Ca8Hg6AlCd (Cmmm)

This crystal was modelled from Ca4Zn3In (I4/mmm) by replacing 50% of the In by Cd in an ordered pattern, then replacing In by Al, then replacing Zn by Hg.

How was it computed?
Structure relaxed by r2SCAN in the program VASP. Also run on that structure: BEEF-vdW (VASP). Relaxed separately: PBEsol (Quantum ESPRESSO) and the machine-learned potential SevenNet-l3i5.

Computing times, on virtual CPUs of a shared Intel Xeon server
Method | k-points | One run
r2SCAN (VASP) | 4×5×5 | not given
r2SCAN (GPAW) | 4×5×5 | 55 min on 8 CPUs
PBEsol (Quantum ESPRESSO) | 4×5×5 | not given
BEEF-vdW (VASP) | 4×5×5 | not given
SevenNet-l3i5 | n/a | under 1 s on 1 CPU
One run is the wall time to compute the 16-atom cell from scratch, at fixed geometry with those k-points, plus any analysis of its bands, orbitals and charges, which differs between methods.

BEEF-vdW is a GGA with nonlocal correlation for dispersion forces, fitted with surface chemistry in mind. The density of states is a broadened average over interpolated bands, and can be 20% or more from the value at the Fermi level itself.

Where are the atoms?
data_Ca8Hg6AlCd
_symmetry_space_group_name_H-M 'Cmmm'
_symmetry_Int_Tables_number 65
_cell_length_a 7.546
_cell_length_b 14.987
_cell_length_c 7.535
_cell_angle_alpha 90
_cell_angle_beta 90
_cell_angle_gamma 90
loop_
_atom_site_label
_atom_site_fract_x
_atom_site_fract_y
_atom_site_fract_z
Ca1 0.2487 0.1261 0.2513
Hg1 0 0 0
Hg2 0 0.5 0.5
Hg3 0 0.253 0
Hg4 0 0.247 0.5
Cd1 0 0.5 0
Al1 0 0 0.5

What is known of its stability?
At 0 K, SevenNet-l3i5 finds no imaginary vibration at the zone centre.

What does the calculation predict?
Formation energy (eV/atom): r2SCAN gives −0.525, PBEsol gives −0.536, SevenNet-l3i5 gives −0.490
Volume per atom (Å³): r2SCAN gives 26.63, PBEsol gives 25.72, SevenNet-l3i5 gives 27.41
Bulk modulus (GPa): SevenNet-l3i5 gives 36
Density of states within 0.4 eV of E_F (states/eV per atom): r2SCAN gives 0.56, PBEsol gives 0.59, BEEF-vdW gives 0.62

It has no band gap in r2SCAN, and the states at the Fermi level are mainly Hg p and Ca d.